Computed properties of TaNb2WP4 (Pmm2)

This crystal was built from TaNb2WN4 (Pmm2; itself made from WN by substitution) by replacing N by P.

Method
Structure relaxed by PBEsol in the program VASP. Relaxed separately: the machine-learned potential PET-MAD-S 1.6.

Computing times, on virtual CPUs of a shared server
Method | k-points | One run
PBEsol (VASP) | 10×11×3 | 4.2 min on 1 CPU
TPSS (VASP) | 10×11×3 | 8 min on 2 CPUs
PET-MAD-S 1.6 | n/a | under 1 s on 1 CPU
One run is the wall time to compute the 8-atom cell from scratch, at fixed geometry with those k-points, plus any analysis of its bands, orbitals and charges, which differs between methods.

The density of states is a broadened average over interpolated bands, and can be 20% or more from the value at the Fermi level itself. The formation energy's elemental references include orthorhombic P.

Structure
Orthorhombic, Pmm2 (No. 25), with a = 3.273 Å, b = 3.275 Å, c = 11.338 Å
P 1c (1/2, 0, 0.9140), 1a (0, 0, 0.6642), 1c (1/2, 0, 0.4216), 1a (0, 0, 0.1675)
Nb 1b (0, 1/2, 0.9990), 1d (1/2, 1/2, 0.7453)
Ta 1d (1/2, 1/2, 0.2544)
W 1b (0, 1/2, 0.5007)

Properties
Property | PBEsol | PET-MAD-S 1.6
Formation energy (eV/atom) | −0.934 | −0.911
Volume per atom (Å³) | 15.19 | 15.52
Bulk modulus (GPa) | n/a | 188
Density of states at E_F (states/eV per atom) | 0.33 | n/a

It has no band gap in PBEsol, and the states at the Fermi level are mainly Nb d and W d.

Stability
At 0 K, PET-MAD-S 1.6 finds no imaginary vibration in a supercell of 32 atoms.